Relaxed structures: MgZrCo

One point defect at a time was put into MgZrCo: Co vacancy; Mg-on-Co antisite; Zr vacancy. The perfect cell has 36 atoms. Its lattice was held, and the atoms relaxed.

MgZrCo (Cmcm), relaxed in PBEsol:
{"group": "Cmcm", "cell": {"a": 3.163, "b": 17.249, "c": 3.965}, "sites": [["Co", "4c", 0, 0.0494, 0.25], ["Mg", "4c", 0, 0.1992, 0.25], ["Zr", "4c", 0, 0.4226, 0.25]]}

A neutral Co vacancy in MgZrCo (Cmcm), 36-atom cell, relaxed in PBEsol:
{"group": "Imm2", "cell": {"a": 7.93, "b": 9.49, "c": 17.249}, "sites": [["Co", "2b", 0, 0.5, 0.6734], ["Co", "4c", 0.2426, 0, 0.0784], ["Co", "4d", 0, 0.1814, 0.6744], ["Co", "4d", 0, 0.3422, 0.1744], ["Co", "8e", 0.2491, 0.1666, 0.5765], ["Mg", "2a", 0, 0, 0.3258], ["Mg", "2b", 0, 0.5, 0.822], ["Mg", "4c", 0.2472, 0, 0.926], ["Mg", "4d", 0, 0.1696, 0.824], ["Mg", "4d", 0, 0.3344, 0.3236], ["Mg", "8e", 0.2487, 0.1665, 0.4263], ["Zr", "2a", 0, 0, 0.5474], ["Zr", "2b", 0, 0.5, 0.0471], ["Zr", "4c", 0.2417, 0, 0.7023], ["Zr", "4d", 0, 0.1684, 0.0469], ["Zr", "4d", 0, 0.3339, 0.5484], ["Zr", "8e", 0.241, 0.1666, 0.2005]]}

A neutral Mg-on-Co antisite in MgZrCo (Cmcm), 36-atom cell, relaxed in PBEsol:
{"group": "Imm2", "cell": {"a": 7.93, "b": 9.49, "c": 17.249}, "sites": [["Co", "2b", 0, 0.5, 0.6741], ["Co", "4c", 0.2482, 0, 0.08], ["Co", "4d", 0, 0.1502, 0.6731], ["Co", "4d", 0, 0.3222, 0.1724], ["Co", "8e", 0.2494, 0.1662, 0.5748], ["Mg", "2a", 0, 0, 0.1788], ["Mg", "2a", 0, 0, 0.3371], ["Mg", "2b", 0, 0.5, 0.8261], ["Mg", "4c", 0.2407, 0.5, 0.4263], ["Mg", "4d", 0, 0.1581, 0.826], ["Mg", "4d", 0, 0.3265, 0.3224], ["Mg", "8e", 0.246, 0.3317, 0.9249], ["Zr", "2a", 0, 0, 0.5422], ["Zr", "2b", 0, 0.5, 0.0457], ["Zr", "4c", 0.2379, 0.5, 0.2015], ["Zr", "4d", 0, 0.1696, 0.0429], ["Zr", "4d", 0, 0.3304, 0.5454], ["Zr", "8e", 0.225, 0.3229, 0.7043]]}

A neutral Zr vacancy in MgZrCo (Cmcm), 36-atom cell, spin-polarized, relaxed in PBEsol:
{"group": "Imm2", "cell": {"a": 7.93, "b": 9.49, "c": 17.249}, "sites": [["Co", "2a", 0, 0, 0.1689], ["Co", "2b", 0, 0.5, 0.672], ["Co", "4c", 0.2433, 0.5, 0.5747], ["Co", "4d", 0, 0.1342, 0.6618], ["Co", "4d", 0, 0.3184, 0.1761], ["Co", "8e", 0.2473, 0.158, 0.5823], ["Mg", "2a", 0, 0, 0.3174], ["Mg", "2b", 0, 0.5, 0.8252], ["Mg", "4c", 0.2499, 0.5, 0.4238], ["Mg", "4d", 0, 0.1643, 0.8193], ["Mg", "4d", 0, 0.324, 0.328], ["Mg", "8e", 0.2498, 0.338, 0.9291], ["Zr", "2b", 0, 0.5, 0.0511], ["Zr", "4c", 0.2261, 0.5, 0.2103], ["Zr", "4d", 0, 0.1672, 0.0484], ["Zr", "4d", 0, 0.328, 0.5439], ["Zr", "8e", 0.2393, 0.3333, 0.6998]]}
